Relaxed structures: SnGe2Si2

In SnGe2Si2, every Si atom was replaced by C or Pb. Each began in the structure of SnGe2Si2, and the atoms and the lattice relaxed within its symmetry.

SnGe2Si2 (Imm2), relaxed in PBEsol (VASP):
{"group": "Imm2", "cell": {"a": 4.057, "b": 4.058, "c": 28.82}, "sites": [["Ge", "2a", 0, 0, 0.1996], ["Ge", "2a", 0, 0, 0.4048], ["Ge", "2b", 0, 0.5, 0.2481], ["Ge", "2b", 0, 0.5, 0.6511], ["Si", "2a", 0, 0, 0.9963], ["Si", "2b", 0, 0.5, 0.0408], ["Si", "2b", 0, 0.5, 0.4517], ["Si", "2b", 0, 0.5, 0.8583], ["Sn", "2a", 0, 0, 0.5951], ["Sn", "2a", 0, 0, 0.8042]]}

SnGe2C2 (Imm2), unstable to distortion according to a learned potential, relaxed in PBEsol (VASP):
{"group": "Imm2", "cell": {"a": 3.465, "b": 3.511, "c": 26.145}, "sites": [["C", "2a", 0, 0, 0.0403], ["C", "2a", 0, 0, 0.4842], ["C", "2a", 0, 0, 0.6206], ["C", "2b", 0, 0.5, 0.0112], ["Ge", "2a", 0, 0, 0.2423], ["Ge", "2a", 0, 0, 0.8624], ["Ge", "2b", 0, 0.5, 0.5787], ["Ge", "2b", 0, 0.5, 0.8029], ["Sn", "2b", 0, 0.5, 0.1693], ["Sn", "2b", 0, 0.5, 0.438]]}

SnGe2Pb2 (Imm2), unstable to distortion according to a learned potential, relaxed in PBEsol (VASP):
{"group": "Imm2", "cell": {"a": 4.396, "b": 4.44, "c": 32.899}, "sites": [["Ge", "2a", 0, 0, 0.2415], ["Ge", "2a", 0, 0, 0.6629], ["Ge", "2b", 0, 0.5, 0.2024], ["Ge", "2b", 0, 0.5, 0.3919], ["Pb", "2a", 0, 0, 0.061], ["Pb", "2a", 0, 0, 0.4408], ["Pb", "2a", 0, 0, 0.8429], ["Pb", "2b", 0, 0.5, 0.0023], ["Sn", "2b", 0, 0.5, 0.6174], ["Sn", "2b", 0, 0.5, 0.7871]]}
